Relaxed structures: KAlTe2

Films of KAlTe2 with (101) faces were cut to different thicknesses. Each has the bulk's composition, and bare surfaces. Indices refer to the conventional cell of the ordered crystal (I4/mcm). The in-plane lattice was held at the bulk's, and all atoms relaxed.

The (101) surface of KAlTe2 (I4/mcm), 5.3 Å film, relaxed in PBEsol (VASP):
8
Lattice="6.9335 0.0016 0 -1.719 6.717 0 0 0 16.5512" pbc="T T F"
Te 2.563 1.467 6.488
K 5.982 0.459 6.567
Te -0.883 4.171 7.431
Al 1.367 3.076 8.225
Al 0.407 6.313 8.327
Te 2.658 5.217 9.12
K 4.445 2.214 9.984
Te 0.93 1.205 10.063

The (101) surface of KAlTe2 (I4/mcm), 8.0 Å film, relaxed in PBEsol (VASP):
12
Lattice="6.9335 0.0016 0 -1.719 6.717 0 0 0 19.2252" pbc="T T F"
Te 2.765 1.71 6.279
K 6.339 0.634 6.511
Te -0.822 4.237 7.414
Al 1.666 3.539 7.514
Te 2.687 5.152 9.291
K 4.339 1.986 9.613
Al 0.067 5.414 9.613
Te 0.883 1.17 9.934
Al 4.788 6.499 11.712
Te -0.852 4.261 11.811
K 2.533 3.588 12.715
Te 4.463 0.393 12.947

The (101) surface of KAlTe2 (I4/mcm), 10.7 Å film, relaxed in PBEsol (VASP):
16
Lattice="6.9335 0.0016 0 -1.719 6.717 0 0 0 21.8992" pbc="T T F"
Te 2.648 1.544 6.288
K 6.233 0.446 6.469
Te -0.911 4.091 7.447
Al 1.555 3.323 7.606
Te 2.644 5.051 9.217
K 4.343 1.853 9.506
Al 0.021 5.319 9.597
Te 0.858 1.063 9.983
Te -0.805 4.279 11.916
Al 0.032 0.023 12.303
K 2.643 3.491 12.393
Te 4.342 0.293 12.682
Al 5.431 2.02 14.293
Te 0.964 1.251 14.453
K 0.753 4.898 15.43
Te 4.338 3.799 15.611
